Relaxed structures: GeSi2O6

Biaxial strain was applied to GeSi2O6 in the (001) plane. Positive strain is tensile. Indices refer to the conventional cell of the ordered crystal (C2). On the hexagonal axes of the simpler crystal in which Si and Ge aren't told apart, (001) is of the type {0001}. The atoms and the rest of the lattice relaxed, so that the only stress is the imposed one.

GeSi2O6 (C2), -2% biaxial strain in the (001) plane, relaxed in PBE (VASP):
{"group": "C2", "cell": {"a": 8.631, "b": 4.905, "c": 5.617, "beta": 90.52}, "sites": [["Ge", "2b", 0, 0.5344, 0.5], ["O", "4c", 0.0628, 0.3308, 0.2629], ["O", "4c", 0.1461, 0.7455, 0.6148], ["O", "4c", 0.2114, 0.925, 0.0559], ["Si", "4c", 0.2305, 0.2316, 0.1625]]}

GeSi2O6 (C2), -1% biaxial strain in the (001) plane, relaxed in PBE (VASP):
{"group": "C2", "cell": {"a": 8.719, "b": 4.955, "c": 5.596, "beta": 90.61}, "sites": [["Ge", "2b", 0, 0.5318, 0.5], ["O", "4c", 0.0654, 0.329, 0.2652], ["O", "4c", 0.1445, 0.7413, 0.6158], ["O", "4c", 0.2122, 0.9309, 0.0525], ["Si", "4c", 0.2314, 0.2329, 0.1628]]}

GeSi2O6 (C2), +2% biaxial strain in the (001) plane, relaxed in PBE (VASP):
{"group": "C2", "cell": {"a": 8.983, "b": 5.105, "c": 5.533, "beta": 90.8}, "sites": [["Ge", "2b", 0, 0.5235, 0.5], ["O", "4c", 0.074, 0.3219, 0.2747], ["O", "4c", 0.1383, 0.7291, 0.6214], ["O", "4c", 0.2148, 0.9499, 0.0399], ["Si", "4c", 0.2347, 0.2374, 0.1636]]}

GeSi2O6 (C2), +2% biaxial strain in the (001) plane, other dimensions held, relaxed in PBE (VASP):
{"group": "C2", "cell": {"a": 8.983, "b": 5.105, "c": 5.576, "beta": 90.7}, "sites": [["Ge", "2b", 0, 0.5223, 0.5], ["O", "4c", 0.0753, 0.3212, 0.2769], ["O", "4c", 0.1371, 0.7277, 0.6242], ["O", "4c", 0.2149, 0.952, 0.0379], ["Si", "4c", 0.2355, 0.2379, 0.1635]]}
